Computed properties of Y2Nb3VGe4 (C222)

Y2Nb3VGe4 was derived from YTa2Ge2 (I4/mmm) by replacing 75% of the Ta by Nb in an ordered pattern, then replacing Ta by V.

Method
We optimised the atoms and lattice with plane-wave r2SCAN in VASP, keeping the symmetry. For comparison we relaxed it with PBEsol (GPAW) and the machine-learned potential PET-OMat-S.

Computing times, on virtual CPUs of a shared Intel Xeon server
Method | k-points | One run
r2SCAN (VASP) | 6×6×6 | not given
r2SCAN (GPAW) | 6×6×6 | 6 min on 8 CPUs
PBEsol (GPAW) | 6×6×6 | 2.6 min on 6 CPUs
PET-OMat-S | n/a | under 1 s on 1 CPU
One run is the wall time to compute the 10-atom cell from scratch, at fixed geometry with those k-points, plus any analysis of its bands, orbitals and charges, which differs between methods.

The density of states is a broadened average over interpolated bands, and can be 20% or more from the value at the Fermi level itself.

Structure
The crystal is orthorhombic (C222). Its primitive cell in fractional coordinates:
a, b, c = 5.647, 5.646, 6.586 Å; α, β, γ = 90°, 115.39°, 90°
Ge 0.1106 0.5077 0.2087
Ge 0.5981 0.9923 0.2087
Ge 0.4019 0.9923 0.7913
Ge 0.8894 0.5077 0.7913
Y 0 0.0029 0
Y 0.5 0.4971 0
Nb 0 0.75 0.5
Nb 0.5 0.25 0.5
Nb 0 0.25 0.5
V 0.5 0.75 0.5

Properties
Property | Method and value
Formation energy (eV/atom) | r2SCAN gives −0.669, PBEsol gives −0.638, PET-OMat-S gives −0.581
Volume per atom (Å³) | r2SCAN gives 18.97, PBEsol gives 18.49, PET-OMat-S gives 19.23
Bulk modulus (GPa) | PET-OMat-S gives 121
Density of states at E_F (states/eV per atom) | r2SCAN gives 0.35, PBEsol gives 0.36

It has no band gap in r2SCAN, and the states at the Fermi level are mainly Nb d, V d and Y d.

Stability
At 0 K, PET-OMat-S finds no imaginary vibration in a supercell of 80 atoms.